Zn2In2O5 (P63/mmc)

The starting structure is Materials Project mp-1094040.

PBEsol: plane-wave DFT (VASP), gave the structure
PBE0@PBE: hybrid DFT (GPAW), at the PBEsol geometry
MACE-MPA-0: machine-learned potential, relaxed for itself

Computing times, on virtual CPUs of a shared server
Method | k-points | One run
PBEsol (VASP) | 7×7×1 | not given
PBE0@PBE (GPAW) | 4×4×1 | 5 min on 6 CPUs
MACE-MPA-0 | n/a | under 1 s on 1 CPU
One run is the wall time to compute the 18-atom cell from scratch, at fixed geometry with those k-points, plus any analysis of its bands, orbitals and charges, which differs between methods.

Property | Method and value
Band gap (eV) | PBEsol gives 0.75, PBE0@PBE gives 3.20
Formation energy (eV/atom) | PBEsol gives −1.506, MACE-MPA-0 gives −1.587
Volume per atom (Å³) | PBEsol gives 12.94, MACE-MPA-0 gives 13.52
Bulk modulus (GPa) | MACE-MPA-0 gives 136
Harmonic-mean electron mass (m_e) | PBEsol gives 0.137

In PBEsol the gap is direct; the valence edge is mainly O p; the conduction edge is mainly In s, O s and Zn s.

At 0 K, MACE-MPA-0 finds a vibration that is very soft or unstable.

The crystal is hexagonal (P63/mmc). Its primitive cell in fractional coordinates:
a, b, c = 3.435, 3.435, 22.785 Å; α, β, γ = 90°, 90°, 120°
O 0.3333 0.6667 0.0344
O 0.6667 0.3333 0.5344
O 0.6667 0.3333 0.1438
O 0.3333 0.6667 0.6438
O 0.3333 0.6667 0.2335
O 0.6667 0.3333 0.7335
O 0.6667 0.3333 0.3429
O 0.3333 0.6667 0.8429
O 0.3333 0.6667 0.4387
O 0.6667 0.3333 0.9387
Zn 0.6667 0.3333 0.0579
Zn 0.3333 0.6667 0.5579
Zn 0.3333 0.6667 0.3195
Zn 0.6667 0.3333 0.8195
In 0 0 0.1887
In 0 0 0.6887
In 0.6667 0.3333 0.4387
In 0.3333 0.6667 0.9387